Crystal record: LaFe2AlO6 (P4/mmm)

This crystal was modelled from BiFe2AlO6 (P2/m; itself made from BiFeO3 by substitution) by replacing Bi by La.

Method
r2SCAN: meta-GGA DFT (VASP), gave the structure
HSEsol: hybrid DFT (VASP), at the r2SCAN geometry
PBEsol: plane-wave DFT (VASP), relaxed for itself
SevenNet-l3i5: machine-learned potential, relaxed for itself

Computing times, on virtual CPUs of a shared Intel Xeon server
Method | k-points | One run
r2SCAN (VASP) | 8×6×6 | not given
r2SCAN (GPAW) | 8×6×6 | 5.3 min on 8 CPUs
PBEsol (VASP) | 8×6×6 | not given
revTPSS (VASP) | 8×6×6 | not given
HSEsol (VASP) | 5×3×3 | not given
SevenNet-l3i5 | n/a | under 1 s on 1 CPU
PBEsol+DMFT (w2dynamics) | 10×8×8 | not given
One run is the wall time to compute the 10-atom cell from scratch, at fixed geometry with those k-points, plus any analysis of its bands, orbitals and charges, which differs between methods. DMFT's k-points and times are for primitive cells, which can have fewer atoms, and one run covers its bands and all the iterations of its loop.

A machine-learned potential finds that this structure, once disturbed, distorts and gains at least 540 meV per atom. r2SCAN tends to overstate a metal's moments. HSEsol is HSE06's screened hybrid on PBEsol in place of PBE. The density of states is a broadened average over interpolated bands, and can be 20% or more from the value at the Fermi level itself. The spins were started parallel, and another order may lie lower.

Structure
The crystal is tetragonal (P4/mmm). Its primitive cell in extended XYZ format, in Å:
10
Lattice="3.8347 0 0.019 0 5.373 0 -0.0266 0 5.373" pbc="T T T"
O -0.013 0 2.686
O 1.897 1.346 4.037
O 1.897 4.027 4.037
O 0 2.687 0
O 1.911 4.027 1.355
O 1.911 1.346 1.355
Al 0 0 0
Fe 1.904 0 2.696
Fe 1.917 2.687 0.009
La -0.013 2.687 2.686

Properties
Property | Method and value
Formation energy (eV/atom) | r2SCAN gives −1.886
Spin moment per atom (μB) | r2SCAN gives 0.70, HSEsol gives 0.87, PBEsol gives 0.52
Volume per atom (Å³) | r2SCAN gives 11.07, SevenNet-l3i5 gives 11.85
Density of states at E_F (states/eV per atom) | r2SCAN gives 0.28, PBEsol gives 0.42

It has no band gap in r2SCAN, and the states at the Fermi level are mainly Fe d. The hybrid HSE06 in the program VASP has no result, as it failed a test of convergence. Dynamical mean-field theory (PBEsol+DMFT in w2dynamics; U = 7.2 eV and J = 0.82 eV on Fe d; a static U of 8 eV on O p; no 4f states) describes the paramagnet at 600 K. Such results depend on U and J, and some true Mott insulators stay metals. The paramagnet is a bad metal, in which d electrons of Fe scatter too strongly to form quasiparticles, so it has no mass enhancement. It has unscreened d moments of up to 4.0 μB.

Stability
At 0 K, SevenNet-l3i5 finds it unstable, with imaginary vibration at the zone centre (down to 312i cm⁻¹).